Crystal record: ZnN2H4Se (P21)

ZnN2H4Se was modelled from ZnN2H4Te (P21) by replacing Te by Se.

How was it computed?
Our DFT code relaxed the cell in PBEsol, with our DFT code's soft PAW datasets, plane waves to 420 eV, Gaussian smearing of 0.02 eV. That geometry also served for the hybrid HSE06@PBE (GPAW). A copy was also relaxed with the machine-learned potential PET-OMAD-S.

Computing times, on virtual CPUs of a shared Intel Xeon (Granite Rapids) server
Method | k-points | One run
PBEsol (our DFT code) | 6×4×3 | 82 s on 1 CPU
r2SCAN (our DFT code) | 6×4×3 | 1.8 min on 2 CPUs
HSE06@PBE (GPAW) | 3×2×2 | not given
PET-OMAD-S | n/a | under 1 s on 1 CPU
One run is the wall time to compute the 16-atom cell from scratch, at fixed geometry with those k-points, plus any analysis of its bands, orbitals and charges, which differs between methods.

What does the calculation predict?
Property | Method and value
Band gap (eV) | PBEsol gives 2.43, HSE06@PBE gives 3.62
Formation energy (eV/atom) | PBEsol gives −0.326, PET-OMAD-S gives −0.343
Volume per atom (Å³) | PBEsol gives 10.98, PET-OMAD-S gives 10.90
Mean static permittivity | PBEsol gives 6.1
Bulk modulus (GPa) | PBEsol gives 23, PET-OMAD-S gives 28
Harmonic-mean electron mass (m_e) | PBEsol gives 0.467

In PBEsol the gap is nearly direct; the valence edge is mainly Se p. Local-orbital LDA in the program CP2K disagrees on the formation energy, giving −0.530 eV/atom.

What is known of its stability?
At 0 K, PBEsol finds no imaginary vibration at the zone centre.

Where are the atoms?
The crystal is monoclinic, P21 (No. 4), with a = 3.871 Å, b = 6.386 Å, c = 7.214 Å, β = 99.9°. Its sites are H 2a (0.185, 0.171, 0.211), 2a (0.867, 0.348, 0.137), 2a (0.368, 0.572, 0.093), 2a (0.233, 0.392, 0.930); N 2a (0.134, 0.329, 0.192), 2a (0.356, 0.412, 0.069); Zn 2a (0.228, 0.461, 0.457); Se 2a (0.217, 0.831, 0.373). Zn has 1 N at 2.07 and 3 Se at 2.42 to 2.44 Å.